Crystal record: W2ReMoSe8 (P-6m2)

W2ReMoSe8 was modelled from WMoSe4 (P-6m2; itself made from WSe2 by substitution) by making a 1 + 1 superlattice of Mo and Re (0001) planes.

We optimised the atoms and lattice with plane-wave PBE+D3(BJ) in GPAW, keeping the symmetry. We then ran r2SCAN+rVV10 (VASP) on the result.

Computing times, on virtual CPUs of a shared server
Method | k-points | One run
PBE+D3(BJ) (GPAW) | 11×11×1 | 94 s on 8 CPUs
r2SCAN+rVV10 (VASP) | 11×11×1 | not given
One run is the wall time to compute the 12-atom cell from scratch, at fixed geometry with those k-points, plus any analysis of its bands, orbitals and charges, which differs between methods.

A machine-learned potential finds that this structure, once disturbed, distorts and gains at least 16 meV per atom. The density of states is a broadened average over interpolated bands, and can be 20% or more from the value at the Fermi level itself. The spins were started parallel, and another order may lie lower.

The crystal is hexagonal (P-6m2). Its primitive cell in POSCAR format:
W2ReMoSe8
1.0
3.2714 0 0
-1.6357 2.8331 0
0 0 25.4011
Se Re Mo W
8 1 1 2
Direct
0.6667 0.3333 0.3159
0.6667 0.3333 0.816
0.3333 0.6667 0.0673
0.3333 0.6667 0.5657
0.6667 0.3333 0.1841
0.6667 0.3333 0.684
0.3333 0.6667 0.4327
0.3333 0.6667 0.9343
0.3333 0.6667 0.25
0.3333 0.6667 0.75
0.6667 0.3333 0.0008
0.6667 0.3333 0.4992

Property | PBE+D3(BJ) | r2SCAN+rVV10
Formation energy (eV/atom) | −0.472 | n/a
Spin moment per atom (μB) | 0.03 | 0.08
Volume per atom (Å³) | 19.62 | n/a
Density of states within 0.4 eV of E_F (states/eV per atom) | 0.25 | 0.19

It has no band gap in PBE+D3(BJ), and the states at the Fermi level are mainly Re d.